Relaxed structures: Ga5AlPAs5

One point defect at a time was put into Ga5AlPAs5: Al-on-Ga antisite (site 2 of 5); As-on-Ga antisite (site 5 of 5); As vacancy (site 5 of 5). The perfect cell has 24 atoms. Its lattice was held, and the atoms relaxed.

A neutral Al-on-Ga antisite (site 2 of 5) in Ga5AlPAs5 (Pm), 24-atom cell, relaxed in PBE (VASP):
24
Lattice="-6.9824 4.0369 -0.004 6.9824 4.0369 0.004 -0.0056 -4.0369 -9.8764" pbc="T T T"
Ga -0.015 -0.001 -9.853
Ga -0.015 4.038 -9.853
As -0.022 0.007 -7.371
As -3.477 2.018 -7.41
As 3.497 2.018 -7.409
As -0.022 4.03 -7.371
Ga -4.661 0.002 -6.593
Ga 2.321 -0.002 -6.589
Al -1.168 2.018 -6.507
Ga 5.816 2.018 -6.511
As 2.334 -0.001 -4.111
P -1.174 2.018 -4.11
P 5.808 2.018 -4.103
As 2.334 4.038 -4.111
Al -2.274 0 -3.343
Ga 1.114 2.018 -3.314
Al -2.274 4.037 -3.343
Ga 1.111 6.055 -3.313
As -2.317 4.038 -0.866
As 4.665 4.036 -0.862
As 1.152 2.018 -0.822
As 1.152 6.055 -0.821
Ga -3.481 2.018 -0.024
Ga 3.5 2.018 -0.018

A neutral As-on-Ga antisite (site 5 of 5) in Ga5AlPAs5 (Pm), 24-atom cell, spin-polarized, relaxed in PBE (VASP):
24
Lattice="-6.9824 4.0369 -0.004 6.9824 4.0369 0.004 -0.0056 -4.0369 -9.8764" pbc="T T T"
Ga -0.011 -0.011 -9.839
Ga -0.011 4.048 -9.839
As -0.02 -0.009 -7.36
As -3.477 2.018 -7.407
As 3.49 2.018 -7.434
As -0.02 4.045 -7.36
Ga -4.656 -0.003 -6.61
Ga 2.326 0.003 -6.606
Ga -1.16 2.018 -6.511
Ga 5.783 2.018 -6.517
As 2.383 0.076 -4.133
P -1.172 2.018 -4.105
P 5.646 2.018 -4.144
As 2.383 3.961 -4.133
Al -2.268 0.012 -3.334
Ga 1.098 2.018 -3.292
Al -2.268 4.025 -3.334
As 1.072 6.055 -3.349
As -2.302 4.043 -0.866
As 4.68 4.031 -0.862
As 1.164 2.018 -0.809
As 1.175 6.055 -0.75
Ga -3.446 2.018 -0.029
Ga -3.47 6.055 -0.016

A neutral As vacancy (site 5 of 5) in Ga5AlPAs5 (Pm), 24-atom cell, spin-polarized, relaxed in PBE (VASP):
23
Lattice="-6.9824 4.0369 -0.004 6.9824 4.0369 0.004 -0.0056 -4.0369 -9.8764" pbc="T T T"
Ga 0.016 0.085 -9.858
Ga -3.648 1.735 -9.788
As 3.529 1.982 -7.547
As -0.023 0.006 -7.366
As -3.487 2.027 -7.358
As -0.051 4.057 -7.41
Ga 2.318 0.051 -6.588
Ga 2.328 3.979 -6.639
Ga -1.144 2.028 -6.489
Ga 5.777 2.038 -6.483
As 2.335 0.018 -4.107
P -1.157 2.083 -4.055
As 2.369 4.072 -4.081
P 5.784 2.12 -4.04
Ga 1.149 2.053 -3.301
Al -2.276 4.115 -3.335
Ga 1.096 6.074 -3.28
Al -2.269 0.114 -3.19
As -2.289 3.986 -0.87
As 1.086 2.027 -0.812
As 1.199 6.124 -0.801
Ga 3.682 5.738 -0.278
Ga 6.691 4.03 -0.115
